Relaxed structures: TiTa2W5

In TiTa2W5, one Ti atom in 4 was replaced by Sc or Mn. All runs used one cell of 32 atoms, in which the atoms and the lattice relaxed.

TiTa2W5 (I4/mmm), relaxed in PBEsol (our DFT code):
{"group": "I4/mmm", "cell": {"a": 6.349, "c": 6.362}, "sites": [["Ta", "4c", 0, 0.5, 0], ["Ti", "2a", 0, 0, 0], ["W", "2b", 0, 0, 0.5], ["W", "8f", 0.25, 0.25, 0.25]]}

TiTa2W5 (I4/mmm), relaxed in BEEF-vdW (VASP):
{"group": "I4/mmm", "cell": {"a": 6.424, "c": 6.438}, "sites": [["Ta", "4c", 0, 0.5, 0], ["Ti", "2a", 0, 0, 0], ["W", "2b", 0, 0, 0.5], ["W", "8f", 0.25, 0.25, 0.25]]}

TiTa2W5 (I4/mmm), relaxed in HSE06 (our DFT code):
{"group": "I4/mmm", "cell": {"a": 6.375, "c": 6.393}, "sites": [["Ta", "4c", 0, 0.5, 0], ["Ti", "2a", 0, 0, 0], ["W", "2b", 0, 0, 0.5], ["W", "8f", 0.25, 0.25, 0.25]]}

Sc substituting for Ti in TiTa2W5 (I4/mmm), 1 in 4, relaxed in r2SCAN (our DFT code):
{"group": "I4/mmm", "cell": {"a": 9.051, "c": 12.826}, "sites": [["Sc", "2a", 0, 0, 0], ["Ta", "8f", 0.25, 0.25, 0.25], ["Ta", "8h", 0.2499, 0.2499, 0], ["Ti", "2b", 0, 0, 0.5], ["Ti", "4d", 0, 0.5, 0.25], ["W", "4c", 0, 0.5, 0], ["W", "4e", 0, 0, 0.2501], ["W", "16n", 0, 0.2494, 0.3753], ["W", "16n", 0, 0.2534, 0.1266]]}

Sc substituting for Ti in TiTa2W5 (I4/mmm), 1 in 4, relaxed in PBEsol (our DFT code):
{"group": "I4/mmm", "cell": {"a": 8.997, "c": 12.753}, "sites": [["Sc", "2a", 0, 0, 0], ["Ta", "8f", 0.25, 0.25, 0.25], ["Ta", "8h", 0.25, 0.25, 0.5], ["Ti", "2b", 0, 0, 0.5], ["Ti", "4d", 0, 0.5, 0.25], ["W", "4c", 0, 0.5, 0], ["W", "4e", 0, 0, 0.2502], ["W", "16n", 0, 0.2494, 0.3753], ["W", "16n", 0, 0.2533, 0.1266]]}

Sc substituting for Ti in TiTa2W5 (I4/mmm), 1 in 4, relaxed in BEEF-vdW (VASP):
{"group": "I4/mmm", "cell": {"a": 9.105, "c": 12.903}, "sites": [["Sc", "2a", 0, 0, 0], ["Ta", "8f", 0.25, 0.25, 0.25], ["Ta", "8h", 0.2499, 0.2499, 0], ["Ti", "2b", 0, 0, 0.5], ["Ti", "4d", 0, 0.5, 0.25], ["W", "4c", 0, 0.5, 0], ["W", "4e", 0, 0, 0.25], ["W", "16n", 0, 0.2494, 0.3753], ["W", "16n", 0, 0.2534, 0.1266]]}

Sc substituting for Ti in TiTa2W5 (I4/mmm), 1 in 4, relaxed in HSE06 (our DFT code):
{"group": "I4/mmm", "cell": {"a": 9.038, "c": 12.813}, "sites": [["Sc", "2a", 0, 0, 0], ["Ta", "8f", 0.25, 0.25, 0.25], ["Ta", "8h", 0.2497, 0.2497, 0], ["Ti", "2b", 0, 0, 0.5], ["Ti", "4d", 0, 0.5, 0.25], ["W", "4c", 0, 0.5, 0], ["W", "4e", 0, 0, 0.2498], ["W", "16n", 0, 0.2494, 0.3754], ["W", "16n", 0, 0.2536, 0.1267]]}

Mn substituting for Ti in TiTa2W5 (I4/mmm), 1 in 4, relaxed in r2SCAN (our DFT code):
{"group": "I4/mmm", "cell": {"a": 9.005, "c": 12.753}, "sites": [["Mn", "2a", 0, 0, 0], ["Ta", "8f", 0.25, 0.25, 0.25], ["Ta", "8h", 0.2498, 0.2498, 0.5], ["Ti", "2b", 0, 0, 0.5], ["Ti", "4d", 0, 0.5, 0.25], ["W", "4c", 0, 0.5, 0], ["W", "4e", 0, 0, 0.2499], ["W", "16n", 0, 0.2454, 0.1226], ["W", "16n", 0, 0.2515, 0.3742]]}

Mn substituting for Ti in TiTa2W5 (I4/mmm), 1 in 4, relaxed in PBEsol (our DFT code):
{"group": "I4/mmm", "cell": {"a": 8.956, "c": 12.688}, "sites": [["Mn", "2a", 0, 0, 0], ["Ta", "8f", 0.25, 0.25, 0.25], ["Ta", "8h", 0.2499, 0.2499, 0], ["Ti", "2b", 0, 0, 0.5], ["Ti", "4d", 0, 0.5, 0.25], ["W", "4c", 0, 0.5, 0], ["W", "4e", 0, 0, 0.2498], ["W", "16n", 0, 0.2459, 0.1229], ["W", "16n", 0, 0.2514, 0.3743]]}

Mn substituting for Ti in TiTa2W5 (I4/mmm), 1 in 4, relaxed in BEEF-vdW (VASP):
{"group": "I4/mmm", "cell": {"a": 9.06, "c": 12.831}, "sites": [["Mn", "2a", 0, 0, 0], ["Ta", "8f", 0.25, 0.25, 0.25], ["Ta", "8h", 0.2498, 0.2498, 0.5], ["Ti", "2b", 0, 0, 0.5], ["Ti", "4d", 0, 0.5, 0.25], ["W", "4c", 0, 0.5, 0], ["W", "4e", 0, 0, 0.2499], ["W", "16n", 0, 0.2459, 0.1229], ["W", "16n", 0, 0.2514, 0.3743]]}

Mn substituting for Ti in TiTa2W5 (I4/mmm), 1 in 4, relaxed in HSE06 (our DFT code):
{"group": "I4/mmm", "cell": {"a": 8.993, "c": 12.731}, "sites": [["Mn", "2a", 0, 0, 0], ["Ta", "8f", 0.25, 0.25, 0.25], ["Ta", "8h", 0.2491, 0.2491, 0.5], ["Ti", "2b", 0, 0, 0.5], ["Ti", "4d", 0, 0.5, 0.25], ["W", "4c", 0, 0.5, 0], ["W", "4e", 0, 0, 0.2502], ["W", "16n", 0, 0.2446, 0.1223], ["W", "16n", 0, 0.2518, 0.3741]]}
